Relaxed structures: Ti3W3Al2C4

In Ti3W3Al2C4, one Ti atom in 12 (3-fold site) was replaced by Nb or Ta. All runs used one cell of 48 atoms, in which the atoms and the lattice relaxed.

Nb substituting for Ti (3-fold site) in Ti3W3Al2C4 (P-3m1), 1 in 12, relaxed in PBE:
{"group": "P3m1", "cell": {"a": 6.051, "c": 18.802}, "sites": [["Al", "1c", "2/3", "1/3", 0.2506], ["Al", "1c", "2/3", "1/3", 0.7498], ["Al", "3d", 0.1665, 0.333, 0.7498], ["Al", "3d", 0.1684, 0.3367, 0.2509], ["C", "1a", 0, 0, 0.5685], ["C", "1a", 0, 0, 0.9302], ["C", "1b", "1/3", "2/3", 0.0688], ["C", "1b", "1/3", "2/3", 0.4322], ["C", "3d", 0, 0.5, 0.5685], ["C", "3d", 0.0004, 0.5002, 0.9299], ["C", "3d", 0.3333, 0.1666, 0.4323], ["C", "3d", 0.3368, 0.1684, 0.0681], ["Nb", "1a", 0, 0, 0.1327], ["Ti", "1b", "1/3", "2/3", 0.8695], ["Ti", "1c", "2/3", "1/3", 0.5003], ["Ti", "3d", 0.0003, 0.5002, 0.1298], ["Ti", "3d", 0.1667, 0.3334, 0.5004], ["Ti", "3d", 0.3328, 0.1664, 0.8696], ["W", "1a", 0, 0, 0.3672], ["W", "1b", "1/3", "2/3", 0.6338], ["W", "1c", "2/3", "1/3", 0.9986], ["W", "3d", 0.1669, 0.3339, 0.9991], ["W", "3d", 0.3333, 0.1667, 0.6337], ["W", "3d", 0.5001, 0.0002, 0.367]]}

Ta substituting for Ti (3-fold site) in Ti3W3Al2C4 (P-3m1), 1 in 12, relaxed in PBE:
{"group": "P3m1", "cell": {"a": 6.052, "c": 18.794}, "sites": [["Al", "1c", "2/3", "1/3", 0.2506], ["Al", "1c", "2/3", "1/3", 0.7498], ["Al", "3d", 0.1665, 0.333, 0.7498], ["Al", "3d", 0.1682, 0.3364, 0.2509], ["C", "1a", 0, 0, 0.5684], ["C", "1a", 0, 0, 0.9302], ["C", "1b", "1/3", "2/3", 0.0689], ["C", "1b", "1/3", "2/3", 0.4321], ["C", "3d", 0, 0.5, 0.5684], ["C", "3d", 0.0002, 0.5001, 0.93], ["C", "3d", 0.3333, 0.1666, 0.4321], ["C", "3d", 0.3359, 0.168, 0.0685], ["Ta", "1a", 0, 0, 0.1322], ["Ti", "1b", "1/3", "2/3", 0.8694], ["Ti", "1c", "2/3", "1/3", 0.5002], ["Ti", "3d", 0.0008, 0.5004, 0.1301], ["Ti", "3d", 0.1667, 0.3334, 0.5004], ["Ti", "3d", 0.333, 0.1665, 0.8697], ["W", "1a", 0, 0, 0.367], ["W", "1b", "1/3", "2/3", 0.6337], ["W", "1c", "2/3", "1/3", 0.9994], ["W", "3d", 0.1672, 0.3345, 0.999], ["W", "3d", 0.3333, 0.1667, 0.6336], ["W", "3d", 0.5001, 0.0001, 0.3668]]}
